Relaxed structures: Ga3PAs2

In Ga3PAs2, one As atom in 12 (site 1 of 4) was replaced by Si, Se or Te. All runs used one cell of 36 atoms, in which the atoms and the lattice relaxed.

Si substituting for As (site 1 of 4) in Ga3PAs2 (P3m1), 1 in 12, relaxed in LDA (VASP):
{"group": "P31m", "cell": {"a": 6.777, "c": 19.153}, "sites": [["As", "2b", "1/3", "2/3", 0.8725], ["As", "3c", 0, 0.3321, 0.043], ["As", "3c", 0, 0.6652, 0.7046], ["As", "3c", 0, 0.667, 0.2128], ["Ga", "1a", 0, 0, 0.5002], ["Ga", "1a", 0, 0, 0.9969], ["Ga", "2b", "1/3", "2/3", 0.5004], ["Ga", "2b", "1/3", "2/3", 0.9992], ["Ga", "3c", 0, 0.332, 0.6609], ["Ga", "3c", 0, 0.3338, 0.1692], ["Ga", "3c", 0, 0.6667, 0.3396], ["Ga", "3c", 0, 0.6747, 0.8318], ["P", "1a", 0, 0, 0.3778], ["P", "2b", "1/3", "2/3", 0.3779], ["P", "3c", 0, 0.3331, 0.5385], ["Si", "1a", 0, 0, 0.8737]]}

Si substituting for As (site 1 of 4) in Ga3PAs2 (P3m1), 1 in 12, relaxed in PBE (CP2K):
{"group": "P31m", "cell": {"a": 6.952, "c": 19.651}, "sites": [["As", "2b", "1/3", "2/3", 0.8724], ["As", "3c", 0, 0.3332, 0.2129], ["As", "3c", 0, 0.334, 0.7046], ["As", "3c", 0, 0.6682, 0.0429], ["Ga", "1a", 0, 0, 0.4995], ["Ga", "1a", 0, 0, 0.9958], ["Ga", "2b", "1/3", "2/3", 0.5009], ["Ga", "2b", "1/3", "2/3", 0.9988], ["Ga", "3c", 0, 0.3241, 0.8322], ["Ga", "3c", 0, 0.3337, 0.3395], ["Ga", "3c", 0, 0.6664, 0.1695], ["Ga", "3c", 0, 0.6669, 0.6608], ["P", "1a", 0, 0, 0.3775], ["P", "2b", "1/3", "2/3", 0.3783], ["P", "3c", 0, 0.6672, 0.5386], ["Si", "1a", 0, 0, 0.8734]]}

Se substituting for As (site 1 of 4) in Ga3PAs2 (P3m1), 1 in 12, relaxed in LDA (VASP):
{"group": "P31m", "cell": {"a": 6.834, "c": 19.148}, "sites": [["As", "2b", "1/3", "2/3", 0.8745], ["As", "3c", 0, 0.3324, 0.7022], ["As", "3c", 0, 0.3331, 0.2135], ["As", "3c", 0, 0.6652, 0.0437], ["Ga", "1a", 0, 0, 0.0049], ["Ga", "1a", 0, 0, 0.5001], ["Ga", "2b", "1/3", "2/3", 0.0017], ["Ga", "2b", "1/3", "2/3", 0.4999], ["Ga", "3c", 0, 0.3333, 0.3411], ["Ga", "3c", 0, 0.345, 0.8279], ["Ga", "3c", 0, 0.6657, 0.6588], ["Ga", "3c", 0, 0.6668, 0.1713], ["P", "1a", 0, 0, 0.3776], ["P", "2b", "1/3", "2/3", 0.3776], ["P", "3c", 0, 0.6664, 0.5372], ["Se", "1a", 0, 0, 0.8727]]}

Te substituting for As (site 1 of 4) in Ga3PAs2 (P3m1), 1 in 12, relaxed in LDA (VASP):
{"group": "P31m", "cell": {"a": 6.877, "c": 19.16}, "sites": [["As", "2b", "1/3", "2/3", 0.8748], ["As", "3c", 0, 0.3322, 0.214], ["As", "3c", 0, 0.3337, 0.6996], ["As", "3c", 0, 0.6623, 0.0454], ["Ga", "1a", 0, 0, 0.0129], ["Ga", "1a", 0, 0, 0.4995], ["Ga", "2b", "1/3", "2/3", 0.0029], ["Ga", "2b", "1/3", "2/3", 0.4996], ["Ga", "3c", 0, 0.3331, 0.3416], ["Ga", "3c", 0, 0.3605, 0.8248], ["Ga", "3c", 0, 0.6651, 0.1734], ["Ga", "3c", 0, 0.6663, 0.6578], ["P", "1a", 0, 0, 0.3773], ["P", "2b", "1/3", "2/3", 0.3772], ["P", "3c", 0, 0.667, 0.5362], ["Te", "1a", 0, 0, 0.8733]]}

Te substituting for As (site 1 of 4) in Ga3PAs2 (P3m1), 1 in 12, relaxed in PBE (CP2K):
{"group": "P31m", "cell": {"a": 7.054, "c": 19.708}, "sites": [["As", "2b", "1/3", "2/3", 0.8738], ["As", "3c", 0, 0.3326, 0.2146], ["As", "3c", 0, 0.3338, 0.6992], ["As", "3c", 0, 0.662, 0.0456], ["Ga", "1a", 0, 0, 0.014], ["Ga", "1a", 0, 0, 0.4991], ["Ga", "2b", "1/3", "2/3", 0.0022], ["Ga", "2b", "1/3", "2/3", 0.4993], ["Ga", "3c", 0, 0.3331, 0.3422], ["Ga", "3c", 0, 0.3584, 0.8239], ["Ga", "3c", 0, 0.6655, 0.1736], ["Ga", "3c", 0, 0.6665, 0.6575], ["P", "1a", 0, 0, 0.3778], ["P", "2b", "1/3", "2/3", 0.3778], ["P", "3c", 0, 0.6672, 0.5364], ["Te", "1a", 0, 0, 0.874]]}
